Crystal record: NiZnInBi (P3m1)

The starting structure is that of SnCu (P6_3/mmc), with Sn replaced by equal parts of In and Bi and Cu replaced by equal parts of Ni and Zn in one ordered arrangement.

We optimised the atoms and lattice with plane-wave PBEsol in VASP, keeping the symmetry. For comparison we relaxed it with the machine-learned potential MACE-MPA-0.

Computing times, on virtual CPUs of a shared server
Method | k-points | One run
PBEsol (VASP) | 11×11×8 | 1.9 min on 1 CPU
MACE-MPA-0 | n/a | under 1 s on 1 CPU
One run is the wall time to compute the 4-atom cell from scratch, at fixed geometry with those k-points, plus any analysis of its bands, orbitals and charges, which differs between methods.

The density of states is a broadened average over interpolated bands, and can be 20% or more from the value at the Fermi level itself. The properties listed below are for a state with no moment on Ni. The Fermi velocity is from interpolated bands, which at times puts it 10 to 20% too low.

data_NiZnInBi
_symmetry_space_group_name_H-M 'P3m1'
_symmetry_Int_Tables_number 156
_cell_length_a 4.276
_cell_length_b 4.276
_cell_length_c 5.015
_cell_angle_alpha 90
_cell_angle_beta 90
_cell_angle_gamma 120
loop_
_atom_site_label
_atom_site_fract_x
_atom_site_fract_y
_atom_site_fract_z
Ni1 0 0 0.9942
Zn1 0 0 0.5084
In1 0.6667 0.3333 0.787
Bi1 0.3333 0.6667 0.2104

At 0 K, MACE-MPA-0 finds no imaginary vibration in a supercell of 32 atoms.

Formation energy (eV/atom): PBEsol gives −0.059, MACE-MPA-0 gives −0.060
Volume per atom (Å³): PBEsol gives 19.85, MACE-MPA-0 gives 20.95
Bulk modulus (GPa): MACE-MPA-0 gives 57
Density of states at E_F (states/eV per atom): PBEsol gives 0.39
Mean Fermi velocity (10⁵ m/s): PBEsol gives 8.2

It has no band gap in PBEsol.